Al5P3AsSb (R3m)

Al5P3AsSb was derived from Ga5P3AsSb (R3m; itself made from GaP by substitution) by replacing Ga by Al.

Method
Structure relaxed by r2SCAN in the program VASP. Relaxed separately: PBEsol (VASP) and the machine-learned potential PET-OMAD-S.

Computing times, on virtual CPUs of a shared Intel Xeon server
Method | k-points | One run
r2SCAN (VASP) | 9×9×9 | 4.2 min on 8 CPUs
PBEsol (VASP) | 9×9×9 | 3.4 min on 4 CPUs
LAK (VASP) | 9×9×9 | 29 min on 2 CPUs
PET-OMAD-S | n/a | under 1 s on 1 CPU
One run is the wall time to compute the 10-atom cell from scratch, at fixed geometry with those k-points, plus any analysis of its bands, orbitals and charges, which differs between methods.

The formation energy's elemental references include orthorhombic P.

Properties
Property | Method and value
Band gap (eV) | r2SCAN gives 0.35, PBEsol gives 0.00
Formation energy (eV/atom) | r2SCAN gives −0.570, PBEsol gives −0.404, PET-OMAD-S gives −0.411
Volume per atom (Å³) | r2SCAN gives 22.59, PBEsol gives 22.54, PET-OMAD-S gives 22.44
Bulk modulus (GPa) | PET-OMAD-S gives 71

In r2SCAN the valence edge is mainly Sb p; the conduction edge is mainly Al p and P s. LAK in the program VASP disagrees on the band gap, giving 0.63 eV. Local-orbital rev-vdW-DF2 in the program CP2K has no result, as it failed a test of convergence.

Stability
At 0 K, PET-OMAD-S finds no imaginary vibration in a supercell of 40 atoms.

Structure
The crystal is trigonal (R3m). Its primitive cell in POSCAR format:
Al5P3AsSb
1.0
1.9962 3.4575 0
1.9962 -3.4575 0
-1.9962 -1.1525 -16.3674
P Al As Sb
3 5 1 1
Direct
0.9048 0.4524 0.3573
0.6983 0.8492 0.5474
0.4917 0.2459 0.7376
0.0082 0.0041 0.0121
0.8081 0.4041 0.2123
0.6016 0.8008 0.4024
0.3951 0.1975 0.5925
0.1882 0.5941 0.7823
0.1077 0.0539 0.1617
0.2963 0.6482 0.9444